Relaxed structures: RuPdSi2

In RuPdSi2, every Ru atom was replaced by V or W. Each began in the structure of RuPdSi2, and the atoms and the lattice relaxed within its symmetry.

RuPdSi2 (P4/mmm), relaxed in r2SCAN (our DFT code):
{"group": "P4/mmm", "cell": {"a": 2.918, "c": 6.188}, "sites": [["Pd", "1b", 0, 0, 0.5], ["Ru", "1a", 0, 0, 0], ["Si", "2h", 0.5, 0.5, 0.2368]]}

RuPdSi2 (P4/mmm), relaxed in SG4 (VASP):
{"group": "P4/mmm", "cell": {"a": 2.926, "c": 6.088}, "sites": [["Pd", "1b", 0, 0, 0.5], ["Ru", "1a", 0, 0, 0], ["Si", "2h", 0.5, 0.5, 0.2391]]}

VPdSi2 (P4/mmm), unstable to distortion according to a learned potential, relaxed in PBEsol (our DFT code):
{"group": "P4/mmm", "cell": {"a": 3.007, "c": 5.787}, "sites": [["Pd", "1b", 0, 0, 0.5], ["Si", "2h", 0.5, 0.5, 0.2233], ["V", "1a", 0, 0, 0]]}

VPdSi2 (P4/mmm), unstable to distortion according to a learned potential, relaxed in SG4 (VASP):
{"group": "P4/mmm", "cell": {"a": 3.006, "c": 5.786}, "sites": [["Pd", "1b", 0, 0, 0.5], ["Si", "2h", 0.5, 0.5, 0.2241], ["V", "1a", 0, 0, 0]]}

WPdSi2 (P4/mmm), relaxed in PBEsol (our DFT code):
{"group": "P4/mmm", "cell": {"a": 3.078, "c": 5.842}, "sites": [["Pd", "1b", 0, 0, 0.5], ["Si", "2h", 0.5, 0.5, 0.2355], ["W", "1a", 0, 0, 0]]}

WPdSi2 (P4/mmm), relaxed in SG4 (VASP):
{"group": "P4/mmm", "cell": {"a": 3.077, "c": 5.838}, "sites": [["Pd", "1b", 0, 0, 0.5], ["Si", "2h", 0.5, 0.5, 0.2363], ["W", "1a", 0, 0, 0]]}
